Relaxed structures: Y6ScAlN8

One point defect at a time was put into Y6ScAlN8: N vacancy (site 4 of 4); Sc-on-Y antisite (site 4 of 4). The perfect cell has 32 atoms. Its lattice was held, and the atoms relaxed.

Y6ScAlN8 (P2/m), relaxed in r2SCAN+D3(BJ):
{"group": "P2/m", "cell": {"a": 5.833, "b": 3.352, "c": 11.08, "beta": 99.78}, "sites": [["Al", "1e", 0.5, 0.5, 0], ["N", "2m", 0.1256, 0, 0.369], ["N", "2m", 0.3785, 0, 0.1068], ["N", "2n", 0.1297, 0.5, 0.8881], ["N", "2n", 0.3764, 0.5, 0.6304], ["Sc", "1a", 0, 0, 0], ["Y", "1f", 0, 0.5, 0.5], ["Y", "1g", 0.5, 0, 0.5], ["Y", "2m", 0.2533, 0, 0.7619], ["Y", "2n", 0.2504, 0.5, 0.2386]]}

A neutral N vacancy (site 4 of 4) in Y6ScAlN8 (P2/m), 32-atom cell, relaxed in r2SCAN:
31
Lattice="0 -6.7228 0 5.8557 -3.3614 0.0167 -1.9204 3.3614 10.9445" pbc="T T T"
Al 2.61 -1.681 0.019
N 2.003 -6.797 1.184
N 4.812 -5.042 1.228
N 2.003 -3.288 1.184
N 5.012 -8.404 1.327
Y 3.943 -6.787 2.566
Y 1.032 -5.042 2.554
Y 3.943 -3.297 2.566
Y 0.973 -1.681 2.675
N 0.031 -3.365 4.044
N 0.031 0.003 4.044
N 2.936 -1.681 4.051
Y -0.954 -5.042 5.453
Y 1.948 -3.332 5.53
Y -0.93 -1.681 5.528
Y 1.948 -0.029 5.53
N 3.902 -6.714 6.909
N 0.983 -5.042 6.902
N 3.902 -3.371 6.909
N 0.996 -1.681 6.88
Y 0.015 -3.342 8.349
Y 2.967 -1.681 8.319
Y 0.015 -0.019 8.349
Y 2.888 -5.042 8.353
N -1.056 -1.681 9.679
N 1.932 -3.286 9.788
N 1.932 -0.075 9.788
N -0.903 1.681 9.754
Sc -1.911 -3.319 10.923
Al 1.297 -1.681 10.927
Sc -1.911 -0.042 10.923

A neutral N vacancy (site 4 of 4) in Y6ScAlN8 (P2/m), 32-atom cell, relaxed in PBEsol:
31
Lattice="0 -6.6805 0 5.8164 -3.3402 0.0179 -1.9051 3.3402 10.8649" pbc="T T T"
Al 3.046 -5.01 0.014
N 1.998 -6.707 1.171
N 4.803 -5.01 1.222
N 1.998 -3.314 1.171
N 4.942 -8.351 1.305
Y 3.916 -6.732 2.549
Y 1.002 -5.01 2.545
Y 3.916 -3.289 2.549
Y 0.983 -1.67 2.631
N 0.032 -3.34 4.013
N 2.92 -1.67 4.02
N 0.032 0 4.013
Y -0.949 -5.01 5.416
Y 1.939 -3.31 5.489
Y -0.918 -1.67 5.482
Y 1.939 -0.03 5.489
N 0.985 -5.01 6.849
N 0.99 -1.67 6.829
N 3.878 -6.675 6.865
N 3.878 -3.346 6.865
Y 2.888 -5.01 8.29
Y 0.013 -3.332 8.283
Y 2.929 -1.67 8.286
Y 0.013 -0.009 8.283
N -0.997 -1.67 9.632
N 1.908 -3.314 9.726
N 1.908 -0.026 9.726
N -0.908 1.67 9.678
Sc -1.894 -3.321 10.848
Sc -1.894 -0.02 10.848
Al 0.819 1.67 10.838

A neutral N vacancy (site 4 of 4) in Y6ScAlN8 (P2/m), 32-atom cell, relaxed in r2SCAN+D3(BJ):
31
Lattice="0 -6.7042 0 5.8328 -3.3521 0.0168 -1.9127 3.3521 10.9138" pbc="T T T"
N 2.001 -6.762 1.176
N 4.796 -5.028 1.222
N 2.001 -3.295 1.176
N 4.977 -8.38 1.315
Y 1.022 -5.028 2.549
Y 3.927 -6.763 2.56
Y 3.927 -3.293 2.56
Y 0.975 -1.676 2.655
N 0.031 -3.354 4.031
N 2.924 -1.676 4.039
N 0.031 0.002 4.031
Y -0.951 -5.028 5.44
Y 1.942 -3.323 5.513
Y -0.926 -1.676 5.509
Y 1.942 -0.029 5.513
N 3.887 -6.696 6.893
N 0.982 -5.028 6.881
N 3.887 -3.36 6.893
N 0.993 -1.676 6.862
Y 2.882 -5.028 8.331
Y 0.013 -3.336 8.325
Y 2.948 -1.676 8.307
Y 0.013 -0.016 8.325
N -1.032 -1.676 9.66
N -0.9 1.676 9.727
N 1.917 -3.295 9.768
N 1.917 -0.058 9.768
Sc -1.903 -3.318 10.894
Al 1.241 -1.676 10.91
Sc -1.903 -0.035 10.894
Al 0.736 1.676 10.915

A neutral Sc-on-Y antisite (site 4 of 4) in Y6ScAlN8 (P2/m), 32-atom cell, relaxed in r2SCAN:
{"group": "C2/m", "cell": {"a": 11.711, "b": 6.723, "c": 11.646, "beta": 109.91}, "sites": [["Al", "2a", 0, 0, 0], ["Al", "2b", 0, 0.5, 0], ["N", "4i", 0.1206, 0, 0.3731], ["N", "4i", 0.123, 0.5, 0.3696], ["N", "4i", 0.1294, 0, 0.8875], ["N", "4i", 0.1301, 0.5, 0.8863], ["N", "8j", 0.1146, 0.2492, 0.1078], ["N", "8j", 0.1253, 0.2448, 0.6273], ["Sc", "2c", 0, 0, 0.5], ["Sc", "4e", 0.25, 0.25, 0], ["Y", "2d", 0, 0.5, 0.5], ["Y", "4f", 0.25, 0.25, 0.5], ["Y", "4i", 0.2442, 0, 0.2396], ["Y", "4i", 0.2456, 0.5, 0.241], ["Y", "8j", 0.0042, 0.249, 0.7597]]}

A neutral Sc-on-Y antisite (site 4 of 4) in Y6ScAlN8 (P2/m), 32-atom cell, relaxed in PBEsol:
{"group": "C2/m", "cell": {"a": 11.633, "b": 6.68, "c": 11.564, "beta": 109.94}, "sites": [["Al", "2a", 0, 0, 0], ["Al", "2b", 0, 0.5, 0], ["N", "4i", 0.1204, 0, 0.3731], ["N", "4i", 0.1229, 0.5, 0.3697], ["N", "4i", 0.1298, 0, 0.8873], ["N", "4i", 0.1304, 0.5, 0.8862], ["N", "8j", 0.1149, 0.2493, 0.108], ["N", "8j", 0.1252, 0.2447, 0.6272], ["Sc", "2c", 0, 0, 0.5], ["Sc", "4e", 0.25, 0.25, 0], ["Y", "2d", 0, 0.5, 0.5], ["Y", "4f", 0.25, 0.25, 0.5], ["Y", "4i", 0.2442, 0, 0.2398], ["Y", "4i", 0.2455, 0.5, 0.2407], ["Y", "8j", 0.0043, 0.249, 0.7595]]}

A neutral Sc-on-Y antisite (site 4 of 4) in Y6ScAlN8 (P2/m), 32-atom cell, relaxed in r2SCAN+D3(BJ):
{"group": "C2/m", "cell": {"a": 11.666, "b": 6.704, "c": 11.612, "beta": 109.89}, "sites": [["Al", "2a", 0, 0, 0], ["Al", "2b", 0, 0.5, 0], ["N", "4i", 0.1206, 0.5, 0.3731], ["N", "4i", 0.1231, 0, 0.3696], ["N", "4i", 0.1291, 0.5, 0.8878], ["N", "4i", 0.1298, 0, 0.8866], ["N", "8j", 0.1146, 0.2508, 0.1078], ["N", "8j", 0.1252, 0.2553, 0.6274], ["Sc", "2d", 0, 0.5, 0.5], ["Sc", "4e", 0.25, 0.25, 0], ["Y", "2c", 0, 0, 0.5], ["Y", "4f", 0.25, 0.25, 0.5], ["Y", "4i", 0.2443, 0.5, 0.2396], ["Y", "4i", 0.2456, 0, 0.2408], ["Y", "8j", 0.0041, 0.251, 0.7597]]}
